Relaxed structures: PtNi3GeSi3

Biaxial strain was applied to PtNi3GeSi3 in the (001) plane. Positive strain is tensile. Indices refer to the conventional cell of the ordered crystal (Pm). The atoms and the rest of the lattice relaxed, so that the only stress is the imposed one.

PtNi3GeSi3 (Pm), relaxed in PBEsol (VASP):
{"group": "Pm", "cell": {"a": 5.234, "b": 3.452, "c": 5.731, "beta": 90.53}, "sites": [["Ge", "1b", 0.3383, 0.5, 0.0798], ["Ni", "1a", 0.5059, 0, 0.3272], ["Ni", "1b", 0.4899, 0.5, 0.6869], ["Ni", "1b", 0.992, 0.5, 0.8009], ["Pt", "1a", 0.9948, 0, 0.1917], ["Si", "1a", 0.1863, 0, 0.5961], ["Si", "1a", 0.6841, 0, 0.8882], ["Si", "1b", 0.8087, 0.5, 0.4293]]}

PtNi3GeSi3 (Pm), +0.5% biaxial strain in the (001) plane, relaxed in PBEsol (VASP):
{"group": "Pm", "cell": {"a": 5.26, "b": 3.469, "c": 5.7, "beta": 90.48}, "sites": [["Ge", "1b", 0.3377, 0.5, 0.081], ["Ni", "1a", 0.5063, 0, 0.3272], ["Ni", "1b", 0.4901, 0.5, 0.6866], ["Ni", "1b", 0.9921, 0.5, 0.8011], ["Pt", "1a", 0.9947, 0, 0.1911], ["Si", "1a", 0.1865, 0, 0.597], ["Si", "1a", 0.6835, 0, 0.8877], ["Si", "1b", 0.8091, 0.5, 0.4283]]}

PtNi3GeSi3 (Pm), +1% biaxial strain in the (001) plane, relaxed in PBEsol (VASP):
{"group": "Pm", "cell": {"a": 5.286, "b": 3.486, "c": 5.669, "beta": 90.42}, "sites": [["Ge", "1b", 0.337, 0.5, 0.0823], ["Ni", "1a", 0.5067, 0, 0.3273], ["Ni", "1b", 0.4904, 0.5, 0.6864], ["Ni", "1b", 0.9923, 0.5, 0.8012], ["Pt", "1a", 0.9946, 0, 0.1905], ["Si", "1a", 0.1867, 0, 0.5978], ["Si", "1a", 0.683, 0, 0.8871], ["Si", "1b", 0.8094, 0.5, 0.4273]]}

PtNi3GeSi3 (Pm), +1.5% biaxial strain in the (001) plane, relaxed in PBEsol (VASP):
{"group": "Pm", "cell": {"a": 5.313, "b": 3.504, "c": 5.638, "beta": 90.37}, "sites": [["Ge", "1b", 0.3363, 0.5, 0.0837], ["Ni", "1a", 0.507, 0, 0.3274], ["Ni", "1b", 0.4907, 0.5, 0.6861], ["Ni", "1b", 0.9925, 0.5, 0.8014], ["Pt", "1a", 0.9945, 0, 0.19], ["Si", "1a", 0.1869, 0, 0.5987], ["Si", "1a", 0.6824, 0, 0.8865], ["Si", "1b", 0.8097, 0.5, 0.4264]]}

PtNi3GeSi3 (Pm), +1.5% biaxial strain in the (001) plane, other dimensions held, relaxed in PBEsol (VASP):
{"group": "Pm", "cell": {"a": 5.313, "b": 3.504, "c": 5.732, "beta": 90.54}, "sites": [["Ge", "1b", 0.3353, 0.5, 0.0815], ["Ni", "1a", 0.5054, 0, 0.3269], ["Ni", "1b", 0.492, 0.5, 0.6878], ["Ni", "1b", 0.9931, 0.5, 0.7997], ["Pt", "1a", 0.9933, 0, 0.1921], ["Si", "1a", 0.1879, 0, 0.5968], ["Si", "1a", 0.6849, 0, 0.8879], ["Si", "1b", 0.8081, 0.5, 0.4273]]}
